Relaxed structures: CuWO4

A uniaxial stress strained CuWO4 along [001]. Positive strain is tensile. The atoms and the rest of the lattice relaxed, so that the only stress is the imposed one.

CuWO4 (P-1), relaxed in r2SCAN (VASP):
{"group": "P-1", "cell": {"a": 4.691, "b": 4.897, "c": 5.875, "alpha": 87.57, "beta": 82.64, "gamma": 86.97}, "sites": [["Cu", "2i", 0.0034, 0.2522, 0.34], ["O", "2i", 0.2297, 0.906, 0.3815], ["O", "2i", 0.2506, 0.4277, 0.645], ["O", "2i", 0.2819, 0.9465, 0.9104], ["O", "2i", 0.2849, 0.4294, 0.1195], ["W", "2i", 0.4834, 0.2532, 0.8272]]}

CuWO4 (P-1), relaxed in PBEsol (VASP):
{"group": "P-1", "cell": {"a": 4.665, "b": 4.888, "c": 5.868, "alpha": 87.28, "beta": 82.81, "gamma": 86.93}, "sites": [["Cu", "2i", 0.0034, 0.2529, 0.3414], ["O", "2i", 0.2285, 0.9069, 0.3815], ["O", "2i", 0.2496, 0.429, 0.6464], ["O", "2i", 0.2807, 0.9444, 0.9113], ["O", "2i", 0.284, 0.4283, 0.1196], ["W", "2i", 0.4863, 0.2528, 0.8292]]}

CuWO4 (P-1), relaxed in SOGGA (VASP):
{"group": "P-1", "cell": {"a": 4.647, "b": 4.877, "c": 5.84, "alpha": 87.4, "beta": 83.21, "gamma": 87.14}, "sites": [["Cu", "2i", 0.0028, 0.2527, 0.3409], ["O", "2i", 0.2289, 0.9073, 0.3819], ["O", "2i", 0.2488, 0.4279, 0.645], ["O", "2i", 0.28, 0.9429, 0.9102], ["O", "2i", 0.2832, 0.4282, 0.1191], ["W", "2i", 0.4872, 0.2524, 0.8288]]}

CuWO4 (P-1), +1% uniaxial strain along [001], relaxed in r2SCAN (VASP):
{"group": "P-1", "cell": {"a": 4.687, "b": 4.887, "c": 5.935, "alpha": 87.43, "beta": 82.2, "gamma": 86.93}, "sites": [["Cu", "2i", 0.0031, 0.2521, 0.3404], ["O", "2i", 0.229, 0.9056, 0.3804], ["O", "2i", 0.2521, 0.4288, 0.6474], ["O", "2i", 0.2818, 0.9467, 0.9121], ["O", "2i", 0.2845, 0.429, 0.1192], ["W", "2i", 0.4834, 0.2537, 0.8281]]}

CuWO4 (P-1), +1% uniaxial strain along [001], relaxed in PBEsol (VASP):
{"group": "P-1", "cell": {"a": 4.662, "b": 4.878, "c": 5.927, "alpha": 87.12, "beta": 82.36, "gamma": 86.89}, "sites": [["Cu", "2i", 0.0028, 0.2528, 0.3416], ["O", "2i", 0.2276, 0.9066, 0.3805], ["O", "2i", 0.2514, 0.4301, 0.6489], ["O", "2i", 0.2807, 0.9447, 0.9132], ["O", "2i", 0.2835, 0.4281, 0.1193], ["W", "2i", 0.4865, 0.2533, 0.83]]}

CuWO4 (P-1), +1% uniaxial strain along [001], relaxed in SOGGA (VASP):
{"group": "P-1", "cell": {"a": 4.645, "b": 4.867, "c": 5.898, "alpha": 87.25, "beta": 82.72, "gamma": 87.07}, "sites": [["Cu", "2i", 0.0024, 0.2526, 0.3412], ["O", "2i", 0.2281, 0.907, 0.3809], ["O", "2i", 0.2505, 0.4291, 0.6475], ["O", "2i", 0.2799, 0.9433, 0.9123], ["O", "2i", 0.2828, 0.4279, 0.1189], ["W", "2i", 0.4871, 0.2528, 0.8297]]}

CuWO4 (P-1), +2% uniaxial strain along [001], relaxed in r2SCAN (VASP):
{"group": "P-1", "cell": {"a": 4.684, "b": 4.877, "c": 5.994, "alpha": 87.29, "beta": 81.77, "gamma": 86.9}, "sites": [["Cu", "2i", 0.0027, 0.2521, 0.3409], ["O", "2i", 0.2282, 0.9052, 0.3794], ["O", "2i", 0.2537, 0.4298, 0.6497], ["O", "2i", 0.2817, 0.947, 0.9139], ["O", "2i", 0.284, 0.4287, 0.119], ["W", "2i", 0.4834, 0.2542, 0.829]]}

CuWO4 (P-1), +2% uniaxial strain along [001], relaxed in PBEsol (VASP):
{"group": "P-1", "cell": {"a": 4.66, "b": 4.869, "c": 5.986, "alpha": 86.96, "beta": 81.87, "gamma": 86.84}, "sites": [["Cu", "2i", 0.0021, 0.2526, 0.3417], ["O", "2i", 0.2268, 0.9061, 0.3795], ["O", "2i", 0.2533, 0.4313, 0.6513], ["O", "2i", 0.2806, 0.9451, 0.9152], ["O", "2i", 0.283, 0.4278, 0.1191], ["W", "2i", 0.4866, 0.2538, 0.8309]]}

CuWO4 (P-1), +2% uniaxial strain along [001], relaxed in SOGGA (VASP):
{"group": "P-1", "cell": {"a": 4.643, "b": 4.858, "c": 5.956, "alpha": 87.09, "beta": 82.24, "gamma": 87.02}, "sites": [["Cu", "2i", 0.0018, 0.2525, 0.3414], ["O", "2i", 0.2272, 0.9066, 0.3799], ["O", "2i", 0.2525, 0.4303, 0.65], ["O", "2i", 0.2799, 0.9437, 0.9142], ["O", "2i", 0.2824, 0.4276, 0.1186], ["W", "2i", 0.4872, 0.2533, 0.8306]]}

CuWO4 (P-1), +3% uniaxial strain along [001], relaxed in r2SCAN (VASP):
{"group": "P-1", "cell": {"a": 4.682, "b": 4.867, "c": 6.053, "alpha": 87.13, "beta": 81.33, "gamma": 86.87}, "sites": [["Cu", "2i", 0.0022, 0.2519, 0.3411], ["O", "2i", 0.2273, 0.9046, 0.3784], ["O", "2i", 0.2555, 0.4309, 0.6521], ["O", "2i", 0.2817, 0.9472, 0.9157], ["O", "2i", 0.2835, 0.4284, 0.1187], ["W", "2i", 0.4836, 0.2547, 0.8299]]}

CuWO4 (P-1), +3% uniaxial strain along [001], relaxed in PBEsol (VASP):
{"group": "P-1", "cell": {"a": 4.661, "b": 4.86, "c": 6.045, "alpha": 86.78, "beta": 81.37, "gamma": 86.78}, "sites": [["Cu", "2i", 0.0014, 0.2524, 0.3417], ["O", "2i", 0.2258, 0.9056, 0.3786], ["O", "2i", 0.2553, 0.4327, 0.654], ["O", "2i", 0.2807, 0.9455, 0.9172], ["O", "2i", 0.2826, 0.4275, 0.1188], ["W", "2i", 0.4869, 0.2544, 0.8318]]}

CuWO4 (P-1), +3% uniaxial strain along [001], relaxed in SOGGA (VASP):
{"group": "P-1", "cell": {"a": 4.643, "b": 4.848, "c": 6.015, "alpha": 86.91, "beta": 81.74, "gamma": 86.97}, "sites": [["Cu", "2i", 0.0011, 0.2523, 0.3415], ["O", "2i", 0.2263, 0.9062, 0.379], ["O", "2i", 0.2545, 0.4316, 0.6526], ["O", "2i", 0.2799, 0.9441, 0.9163], ["O", "2i", 0.2819, 0.4273, 0.1184], ["W", "2i", 0.4874, 0.2538, 0.8315]]}

CuWO4 (P-1), +3% uniaxial strain along [001], other dimensions held, relaxed in r2SCAN (VASP):
{"group": "P-1", "cell": {"a": 4.693, "b": 4.897, "c": 6.052, "alpha": 87.49, "beta": 82.4, "gamma": 86.94}, "sites": [["Cu", "2i", 0.0021, 0.2515, 0.3387], ["O", "2i", 0.2271, 0.9044, 0.3771], ["O", "2i", 0.2551, 0.4308, 0.653], ["O", "2i", 0.2837, 0.9483, 0.9125], ["O", "2i", 0.2845, 0.4289, 0.1173], ["W", "2i", 0.4868, 0.254, 0.8294]]}

CuWO4 (P-1), +3% uniaxial strain along [001], other dimensions held, relaxed in PBEsol (VASP):
{"group": "P-1", "cell": {"a": 4.667, "b": 4.888, "c": 6.045, "alpha": 87.2, "beta": 82.61, "gamma": 86.92}, "sites": [["Cu", "2i", 0.0013, 0.252, 0.3394], ["O", "2i", 0.2254, 0.9052, 0.3771], ["O", "2i", 0.2545, 0.4324, 0.6548], ["O", "2i", 0.2828, 0.9461, 0.9135], ["O", "2i", 0.2833, 0.4279, 0.1173], ["W", "2i", 0.4904, 0.2536, 0.8313]]}

CuWO4 (P-1), +3% uniaxial strain along [001], other dimensions held, relaxed in SOGGA (VASP):
{"group": "P-1", "cell": {"a": 4.651, "b": 4.877, "c": 6.015, "alpha": 87.31, "beta": 82.96, "gamma": 87.1}, "sites": [["Cu", "2i", 0.0011, 0.252, 0.3393], ["O", "2i", 0.2259, 0.9056, 0.3776], ["O", "2i", 0.2536, 0.4313, 0.6535], ["O", "2i", 0.2821, 0.9447, 0.9126], ["O", "2i", 0.2826, 0.4277, 0.1169], ["W", "2i", 0.491, 0.2531, 0.8309]]}
